Crystal record: LiCrC2O6 (R32)

LiCrC2O6 was built from LiVC2O6 (R32) by replacing V by Fe, then replacing Fe by Cr.

Structure relaxed by PBE in the program VASP. Relaxed separately: the machine-learned potential PET-OMat-S.

Computing times, on virtual CPUs of a shared server
Method | k-points | One run
PBE (VASP) | 8×8×8 | 3.3 min on 2 CPUs
PET-OMat-S | n/a | under 1 s on 1 CPU
One run is the wall time to compute the 10-atom cell from scratch, at fixed geometry with those k-points, plus any analysis of its bands, orbitals and charges, which differs between methods.

A machine-learned potential finds that this structure, once disturbed, distorts and gains at least 12 meV per atom. The formation energy's elemental references include diamond-cubic C. Bulk LiCrC2O6 was computed with parallel spins. At its relaxed geometry under PBE, one antiparallel start ends within 15 meV per magnetic atom, so the true order is left open.

The crystal is trigonal (R32). Its primitive cell in POSCAR format:
LiCrC2O6
1.0
0 -4.0341 2.3291
0 0 4.6582
-5.3634 -1.3447 -2.3291
Li C O Cr
1 2 6 1
Direct
0.5 0 0.5
0.2563 0.4875 0.2312
0.7437 0.5125 0.7688
0.0009 0.2145 0.7649
0.5504 0.2341 0.2351
0.2155 0.7855 0.2351
0.4496 0.5495 0.7649
0.9991 0.4505 0.2351
0.7845 0.7659 0.7649
0 0 0

Li has 6 O at 2.32 Å; Cr has 6 O at 2.02 Å; C has 3 O at 1.29 Å.

At 0 K, PET-OMat-S finds it unstable against strain.

Method | Band gap (eV) | Formation energy (eV/atom) | Spin moment per atom (μB) | Volume per atom (Å³)
PBE | 1.87 | −1.613 | 0.30 | 10.08
PET-OMat-S | n/a | n/a | n/a | 10.22

In PBE the valence edge is mainly Cr d; the conduction edge is mainly Cr d and O p.